Relaxed structures: SiSSe

Hydrostatic pressure was applied to SiSSe. The atoms and the lattice relaxed at each pressure.

SiSSe (Ima2), relaxed in HSE06+D3 (VASP):
{"group": "Ima2", "cell": {"a": 5.681, "b": 10.472, "c": 5.714}, "sites": [["S", "4b", 0.25, 0.1044, 0.2024], ["Se", "4b", 0.25, 0.6214, 0.2854], ["Si", "4a", 0, 0, 0.0004]]}

SiSSe (Ima2), relaxed in optB86b-vdW (VASP) (doubtful: it relaxed to a cell whose proportions differ from the given one's by over 8%):
{"group": "Ima2", "cell": {"a": 5.708, "b": 9.647, "c": 5.699}, "sites": [["S", "4b", 0.25, 0.6133, 0.2888], ["Se", "4b", 0.25, 0.1298, 0.2249], ["Si", "4a", 0, 0, 0.9981]]}

SiSSe (Ima2), relaxed in LDA (CP2K) (doubtful: it relaxed to a cell whose proportions differ from the given one's by over 8%):
{"group": "Ima2", "cell": {"a": 5.644, "b": 9.191, "c": 5.712}, "sites": [["S", "4b", 0.25, 0.1159, 0.2106], ["Se", "4b", 0.25, 0.6324, 0.2756], ["Si", "4a", 0, 0, 0.002]]}

SiSSe (Ima2), at 2 GPa, relaxed in HSE06+D3 (VASP):
{"group": "Ima2", "cell": {"a": 5.604, "b": 9.6, "c": 5.421}, "sites": [["S", "4b", 0.25, 0.6141, 0.2832], ["Se", "4b", 0.25, 0.1289, 0.2309], ["Si", "4a", 0, 0, 0.9978]]}

SiSSe (Ima2), at 2 GPa, relaxed in rVV10 (our DFT code):
{"group": "Ima2", "cell": {"a": 5.674, "b": 9.218, "c": 5.5}, "sites": [["S", "4b", 0.25, 0.6189, 0.2776], ["Se", "4b", 0.25, 0.1329, 0.2378], ["Si", "4a", 0, 0, 0.9963]]}

SiSSe (Ima2), at 2 GPa, relaxed in r2SCAN+D3(BJ) (our DFT code):
{"group": "Ima2", "cell": {"a": 5.591, "b": 9.251, "c": 5.472}, "sites": [["S", "4b", 0.25, 0.6178, 0.2805], ["Se", "4b", 0.25, 0.1312, 0.2342], ["Si", "4a", 0, 0, 0.9971]]}

SiSSe (Ima2), at 4 GPa, relaxed in HSE06+D3 (VASP):
{"group": "Ima2", "cell": {"a": 5.55, "b": 9.063, "c": 5.356}, "sites": [["S", "4b", 0.25, 0.6197, 0.2764], ["Se", "4b", 0.25, 0.1324, 0.239], ["Si", "4a", 0, 0, 0.9964]]}

SiSSe (Ima2), at 4 GPa, relaxed in rVV10 (our DFT code):
{"group": "Ima2", "cell": {"a": 5.617, "b": 8.897, "c": 5.411}, "sites": [["S", "4b", 0.25, 0.6228, 0.2714], ["Se", "4b", 0.25, 0.1347, 0.2452], ["Si", "4a", 0, 0, 0.9951]]}

SiSSe (Ima2), at 4 GPa, relaxed in r2SCAN+D3(BJ) (our DFT code):
{"group": "Ima2", "cell": {"a": 5.539, "b": 8.899, "c": 5.379}, "sites": [["S", "4b", 0.25, 0.6218, 0.274], ["Se", "4b", 0.25, 0.1333, 0.2419], ["Si", "4a", 0, 0, 0.9959]]}

SiSSe (Ima2), at 6 GPa, relaxed in HSE06+D3 (VASP):
{"group": "Ima2", "cell": {"a": 5.513, "b": 8.62, "c": 5.351}, "sites": [["S", "4b", 0.25, 0.624, 0.2722], ["Se", "4b", 0.25, 0.1348, 0.2444], ["Si", "4a", 0, 0, 0.9953]]}

SiSSe (Ima2), at 6 GPa, relaxed in rVV10 (our DFT code):
{"group": "Ima2", "cell": {"a": 5.57, "b": 8.657, "c": 5.352}, "sites": [["S", "4b", 0.25, 0.6257, 0.2669], ["Se", "4b", 0.25, 0.1359, 0.2507], ["Si", "4a", 0, 0, 0.9942]]}

SiSSe (Ima2), at 6 GPa, relaxed in r2SCAN+D3(BJ) (our DFT code):
{"group": "Ima2", "cell": {"a": 5.497, "b": 8.639, "c": 5.321}, "sites": [["S", "4b", 0.25, 0.6248, 0.2693], ["Se", "4b", 0.25, 0.1347, 0.2474], ["Si", "4a", 0, 0, 0.9951]]}

SiSSe (Ima2), at 8 GPa, relaxed in HSE06+D3 (VASP):
{"group": "Ima2", "cell": {"a": 5.485, "b": 8.302, "c": 5.339}, "sites": [["S", "4b", 0.25, 0.6272, 0.2688], ["Se", "4b", 0.25, 0.1363, 0.2487], ["Si", "4a", 0, 0, 0.9943]]}

SiSSe (Ima2), at 8 GPa, relaxed in rVV10 (our DFT code):
{"group": "Ima2", "cell": {"a": 5.53, "b": 8.464, "c": 5.308}, "sites": [["S", "4b", 0.25, 0.628, 0.2634], ["Se", "4b", 0.25, 0.1367, 0.255], ["Si", "4a", 0, 0, 0.9935]]}

SiSSe (Ima2), at 8 GPa, relaxed in r2SCAN+D3(BJ) (our DFT code):
{"group": "Ima2", "cell": {"a": 5.461, "b": 8.43, "c": 5.278}, "sites": [["S", "4b", 0.25, 0.6272, 0.2657], ["Se", "4b", 0.25, 0.1357, 0.2518], ["Si", "4a", 0, 0, 0.9943]]}

SiSSe (Ima2), at 8 GPa, relaxed in LDA (GPAW):
{"group": "Ima2", "cell": {"a": 5.47, "b": 7.836, "c": 5.372}, "sites": [["S", "4b", 0.25, 0.634, 0.2637], ["Se", "4b", 0.25, 0.14, 0.2552], ["Si", "4a", 0, 0, 0.9929]]}

SiSSe (Ima2), at 8 GPa, relaxed in optB86b-vdW (VASP):
{"group": "Ima2", "cell": {"a": 5.52, "b": 8.12, "c": 5.372}, "sites": [["S", "4b", 0.25, 0.6305, 0.2635], ["Se", "4b", 0.25, 0.138, 0.2553], ["Si", "4a", 0, 0, 0.993]]}
